Relaxed structures: NbWMoSi6

One point defect at a time was put into NbWMoSi6: Si vacancy (next to 3 Mo, 1 Nb, 5 Si and 1 W); Si vacancy (next to 1 Mo, 3 Nb, 5 Si and 1 W); Si vacancy (next to 1 Mo, 1 Nb, 5 Si and 3 W). The perfect cell has 27 atoms. Its lattice was held, and the atoms relaxed.

A neutral Si vacancy (next to 3 Mo, 1 Nb, 5 Si and 1 W) in NbWMoSi6 (Fmm2), 27-atom cell, relaxed in PBEsol (VASP):
26
Lattice="0 -3.9653 6.8258 0 3.9653 6.8258 -6.8271 3.9653 0" pbc="T T T"
Si -4.549 2.633 0.015
W -2.279 0 2.288
W -4.548 3.965 2.288
Nb 0 0.007 4.529
Si 0 -2.646 4.566
Si -2.233 -1.305 4.614
Si -2.282 1.321 4.556
Si 0 2.622 4.551
Si -4.594 2.66 4.614
Si -4.546 5.287 4.556
Si -2.226 -2.625 6.848
Mo -2.349 0.038 6.826
Si -4.601 1.34 6.848
Si -2.278 2.633 6.841
Mo 0 3.866 6.825
Mo -4.478 4.004 6.826
Si 0 1.229 6.856
Si 0 -2.616 8.977
Si -2.233 -1.301 9.033
Si -4.594 2.665 9.033
Si -2.283 1.325 9.083
Si 0 2.638 9.088
Si -4.544 5.29 9.083
W 0 0.016 9.153
Nb -2.268 -0.005 11.371
Nb -4.559 3.961 11.371

A neutral Si vacancy (next to 1 Mo, 3 Nb, 5 Si and 1 W) in NbWMoSi6 (Fmm2), 27-atom cell, relaxed in PBEsol (VASP):
26
Lattice="0 -3.9653 6.8258 0 3.9653 6.8258 -6.8271 3.9653 0" pbc="T T T"
Si -2.274 1.317 0.015
Mo 0 0.038 0.074
Si 0 -1.314 2.273
Nb 0 0.03 4.548
Nb -2.23 3.929 4.547
Si -2.267 -1.325 4.557
Si -2.315 1.296 4.559
Si -4.56 2.641 4.557
Si -4.512 5.262 4.559
Si 0 -1.311 6.819
Mo -2.296 -0.006 6.833
Si -4.553 1.317 6.841
Si -2.225 2.647 6.811
Mo -4.531 3.959 6.833
Si -4.603 6.612 6.811
Si 0 1.339 6.855
Si 0 -2.627 9.048
W 0 0.037 9.036
Si -2.222 -1.32 9.115
W -4.536 -0.005 9.1
Si -2.275 1.322 9.079
Si -4.605 2.645 9.115
W -2.291 3.961 9.1
Si -4.552 5.288 9.079
Si 0 1.306 11.379
Nb -4.597 3.929 11.372

A neutral Si vacancy (next to 1 Mo, 1 Nb, 5 Si and 3 W) in NbWMoSi6 (Fmm2), 27-atom cell, relaxed in PBEsol (VASP):
26
Lattice="0 -3.9653 6.8258 0 3.9653 6.8258 -6.8271 3.9653 0" pbc="T T T"
Si -2.276 1.347 0.133
Si -4.483 1.345 2.243
W -4.623 4.003 2.28
Nb -0.006 -0.005 4.544
Si -4.505 2.66 4.497
Si -6.822 1.323 4.56
Si -2.276 1.313 4.557
Si -4.556 5.289 4.56
Mo -2.276 0.019 6.779
Si -4.558 1.323 6.836
Si -2.276 2.642 6.833
Mo -4.561 3.963 6.815
Si -6.82 5.288 6.836
Si -4.508 -1.299 6.884
Si -0.043 -1.299 6.884
Si -0.068 -2.62 9.069
Si -2.276 1.231 9.067
Si -4.556 2.632 9.079
W -2.276 3.865 9.108
W -6.755 4.003 9.106
Si -6.822 6.597 9.079
Si -0.046 -1.306 11.323
Nb -2.276 0.007 11.384
Si -2.276 2.621 11.395
Nb -4.546 3.961 11.37
Mo -6.818 3.963 13.641
